Relaxed structures: Cu2InAlO4

In Cu2InAlO4, every In atom was replaced by Sc or Ga. Each began in the structure of Cu2InAlO4, and the atoms and the lattice relaxed within its symmetry.

Cu2ScAlO4 (C2/m), relaxed in PBE (VASP):
{"group": "C2/m", "cell": {"a": 11.545, "b": 3.064, "c": 5.354, "beta": 98.63}, "sites": [["Al", "2c", 0, 0, 0.5], ["Cu", "4i", 0.2497, 0.5, 0.7264], ["O", "4i", 0.0866, 0.5, 0.6739], ["O", "4i", 0.087, 0, 0.2213], ["Sc", "2b", 0, 0.5, 0]]}

Cu2ScAlO4 (P-1), held on the lattice of Cu2InAlO4, relaxed in PBE (VASP):
{"group": "P-1", "cell": {"a": 3.097, "b": 5.49, "c": 6.026, "alpha": 97.95, "beta": 104.88, "gamma": 90.01}, "sites": [["Al", "1c", 0, 0.5, 0], ["Cu", "2i", 0.2502, 0.2786, 0.5003], ["O", "2i", 0.0862, 0.2195, 0.1723], ["O", "2i", 0.4137, 0.3276, 0.8273], ["Sc", "1d", 0.5, 0, 0]]}
